Relaxed structures: Ge2SiN4

One point defect at a time was put into Ge2SiN4: N vacancy (site 2 of 4); Ge-on-Si antisite; Si interstitial. The perfect cell has 28 atoms. Its lattice was held, and the atoms relaxed.

A neutral Ge-on-Si antisite in Ge2SiN4 (P21/m), 28-atom cell, relaxed in PBEsol (GPAW):
28
Lattice="0 -6.0706 0 7.9134 0 0.0251 -3.935 3.0353 6.9006" pbc="T T T"
N 2.504 -3.794 0.181
N 2.543 -0.759 0.166
Ge 2.549 -5.323 1.196
Ge 2.549 -2.265 1.196
Ge 5.651 -5.317 1.681
Ge 5.651 -2.271 1.681
N 6.517 -3.794 2.17
N 6.575 -0.759 2.164
N 1.081 -2.206 2.315
N 1.081 0.688 2.315
N 3.954 -2.27 2.379
N 3.954 0.753 2.379
Ge 0.302 -3.794 2.83
Si 0.264 -0.759 2.823
Si 3.698 -2.274 4.092
Si 3.698 0.756 4.092
N 0.014 -0.759 4.541
N 0.015 -3.794 4.627
N 2.914 -3.794 4.552
N 2.928 -0.759 4.573
N -2.63 -2.275 4.791
N -2.63 0.758 4.791
Ge -1.693 -0.759 5.244
Ge -1.705 2.276 5.249
Ge 1.451 -0.759 5.707
Ge 1.468 2.276 5.736
N 1.497 -2.271 6.747
N 1.497 0.753 6.747

A neutral Si interstitial in Ge2SiN4 (P21/m), 28-atom cell, relaxed in PBEsol (GPAW):
29
Lattice="0 -6.0706 0 7.9134 0 0.0251 -3.935 3.0353 6.9006" pbc="T T T"
N 3.034 -3.944 0.098
N 2.424 -0.762 0.153
Ge 2.464 -2.43 1.118
Ge 2.615 -5.335 1.216
Ge 5.775 -5.258 1.671
Ge 5.672 -2.217 1.722
N 6.634 -3.722 2.243
N 3.937 -2.252 2.317
N 6.6 -0.71 2.277
N 1.104 0.841 2.323
N 4.065 0.732 2.368
N 1.175 -2.181 2.586
Si 0.358 -3.706 2.87
Si 0.336 -0.681 2.852
Si 3.709 -2.214 4.029
Si 3.736 0.792 4.051
N 2.958 -3.76 4.46
N 0.132 -3.741 4.59
N 2.978 -0.692 4.59
N 0.074 -0.617 4.551
N -2.587 -2.208 4.732
N -2.63 0.835 4.96
Ge -1.575 -3.679 5.179
Ge -1.603 -0.741 5.273
Ge 1.469 -0.72 5.746
Ge 1.602 2.302 5.733
N 1.725 -2.249 6.734
N 1.523 0.801 6.772
Si -3.45 1.227 6.839
